Relaxed structures: TaCr2

In TaCr2, every Ta atom was replaced by Nb or Mo. Each began in the structure of TaCr2, and the atoms and the lattice relaxed within its symmetry.

MoCr2 (Fd-3m), relaxed in PBE (Quantum ESPRESSO):
{"group": "Fd-3m", "origin": 2, "cell": {"a": 6.814}, "sites": [["Cr", "16c", 0, 0, 0], ["Mo", "8b", 0.125, 0.125, 0.625]]}

MoCr2 (Fd-3m), held on the lattice of TaCr2, spin-polarized, relaxed in PBE (Quantum ESPRESSO):
{"group": "Fd-3m", "origin": 2, "cell": {"a": 6.94}, "sites": [["Cr", "16c", 0, 0, 0], ["Mo", "8b", 0.125, 0.125, 0.625]]}
